BaSrCo4C4 (I422)

BaSrCo4C4 was modelled from SrCo2N2 (I4/mcm) by replacing 50% of the Sr by Ca in an ordered pattern, then replacing N by C, then replacing Ca by Ba.

Method
Our DFT code relaxed the cell in r2SCAN, with our DFT code's soft PAW datasets, plane waves to 500 eV, Gaussian smearing of 0.1 eV. A copy was also relaxed with the hybrid HSE06 (our DFT code), PBEsol (our DFT code) and the machine-learned potential MACE-MPA-0.

Computing times, on virtual CPUs of a shared Intel Xeon server
Method | k-points | One run
r2SCAN (our DFT code) | 7×7×7 | 2.3 min on 1 CPU
r2SCAN (GPAW) | 7×7×7 | not given
PBEsol (our DFT code) | 7×7×7 | 74 s on 1 CPU
r2SCAN+rVV10 (our DFT code) | 7×7×7 | 81 s on 1 CPU
HSE06 (our DFT code) | 7×7×7 | 2 min on 8 CPUs
MACE-MPA-0 | n/a | under 1 s on 1 CPU
One run is the wall time to compute the 10-atom cell from scratch, at fixed geometry with those k-points, plus any analysis of its bands, orbitals and charges, which differs between methods.

A machine-learned potential finds that this structure, once disturbed, distorts and gains at least 17 meV per atom. The properties listed below are for a state with no moment on Co. The formation energy's elemental references include diamond-cubic C. HSE06 tends to make a metal's bands too wide and its moments too large, so a GGA is often nearer to measurement. The density of states is a broadened average over interpolated bands, and can be 20% or more from the value at the Fermi level itself.

Structure
data_BaSrCo4C4
_symmetry_space_group_name_H-M 'I422'
_symmetry_Int_Tables_number 97
_cell_length_a 6.101
_cell_length_b 6.101
_cell_length_c 8.946
_cell_angle_alpha 90
_cell_angle_beta 90
_cell_angle_gamma 90
loop_
_atom_site_label
_atom_site_fract_x
_atom_site_fract_y
_atom_site_fract_z
C1 0.1594 0.3406 0.25
Co1 0.3664 0.1336 0.25
Ba1 0 0 0.5
Sr1 0 0 0

Stability
At 0 K, PBEsol finds it unstable against strain. In r2SCAN it is unstable against its elements.

Properties
Method | Formation energy (eV/atom) | Volume per atom (Å³) | Density of states at E_F (states/eV per atom) | Highest phonon at Γ (cm⁻¹)
r2SCAN | 0.155 | 16.65 | 0.49 | n/a
HSE06 | 0.446 | 16.59 | 0.29 | n/a
PBEsol | 0.168 | 16.26 | 0.53 | 921
MACE-MPA-0 | 0.123 | 16.75 | n/a | 864

It has no band gap in r2SCAN. It has none in HSE06 either.